Relaxed structures: PdCoO2

In PdCoO2, one Co atom in 7 was replaced by Al, Fe or Cu. All runs used one cell of 28 atoms, in which the atoms and the lattice relaxed.

Al substituting for Co in PdCoO2 (R-3m), 1 in 7, relaxed in PBE:
{"group": "R-3", "cell": {"a": 7.571, "c": 17.87}, "sites": [["Al", "3b", 0, 0, 0.5], ["Co", "18f", 0.0476, 0.8096, 0.1666], ["O", "6c", 0, 0, 0.1128], ["O", "18f", 0.0471, 0.8112, 0.5543], ["O", "18f", 0.0476, 0.8096, 0.7798], ["Pd", "3a", 0, 0, 0], ["Pd", "18f", 0.0478, 0.8082, 0.6673]]}

Al substituting for Co in PdCoO2 (R-3m), 1 in 7, relaxed in r2SCAN+rVV10:
{"group": "R-3", "cell": {"a": 7.445, "c": 17.75}, "sites": [["Al", "3a", 0, 0, 0], ["Co", "18f", 0.0476, 0.2381, 0.6666], ["O", "6c", 0, 0, 0.3876], ["O", "18f", 0.047, 0.2358, 0.0545], ["O", "18f", 0.0476, 0.238, 0.2794], ["Pd", "3b", 0, 0, 0.5], ["Pd", "18f", 0.0477, 0.2395, 0.1672]]}

Fe substituting for Co in PdCoO2 (R-3m), 1 in 7, spin-polarized, relaxed in PBE:
{"group": "R-3", "cell": {"a": 7.583, "c": 17.849}, "sites": [["Co", "18f", 0.0473, 0.8097, 0.1666], ["Fe", "3b", 0, 0, 0.5], ["O", "6c", 0, 0, 0.1128], ["O", "18f", 0.0477, 0.8098, 0.7795], ["O", "18f", 0.0477, 0.8087, 0.5536], ["Pd", "3a", 0, 0, 0], ["Pd", "18f", 0.0477, 0.8093, 0.6667]]}

Fe substituting for Co in PdCoO2 (R-3m), 1 in 7, spin-polarized, relaxed in r2SCAN+rVV10 (doubtful):
{"group": "R-3", "cell": {"a": 7.489, "c": 17.822}, "sites": [["Co", "18f", 0.046, 0.8102, 0.1664], ["Fe", "3b", 0, 0, 0.5], ["O", "6c", 0, 0, 0.1123], ["O", "18f", 0.047, 0.8097, 0.7798], ["O", "18f", 0.049, 0.8016, 0.5561], ["Pd", "3a", 0, 0, 0], ["Pd", "18f", 0.0475, 0.805, 0.6678]]}

Cu substituting for Co in PdCoO2 (R-3m), 1 in 7, spin-polarized, relaxed in PBE:
{"group": "R-3", "cell": {"a": 7.616, "c": 17.864}, "sites": [["Co", "18f", 0.0464, 0.81, 0.1666], ["Cu", "3b", 0, 0, 0.5], ["O", "6c", 0, 0, 0.1128], ["O", "18f", 0.0471, 0.8095, 0.7797], ["O", "18f", 0.0493, 0.8011, 0.5551], ["Pd", "3a", 0, 0, 0], ["Pd", "18f", 0.0473, 0.8046, 0.6668]]}

Cu substituting for Co in PdCoO2 (R-3m), 1 in 7, spin-polarized, relaxed in r2SCAN+rVV10:
{"group": "R-3", "cell": {"a": 7.477, "c": 17.75}, "sites": [["Co", "18f", 0.0466, 0.2368, 0.6666], ["Cu", "3a", 0, 0, 0], ["O", "6c", 0, 0, 0.3876], ["O", "18f", 0.0471, 0.2376, 0.2793], ["O", "18f", 0.049, 0.2465, 0.0553], ["Pd", "3b", 0, 0, 0.5], ["Pd", "18f", 0.0473, 0.2411, 0.1669]]}
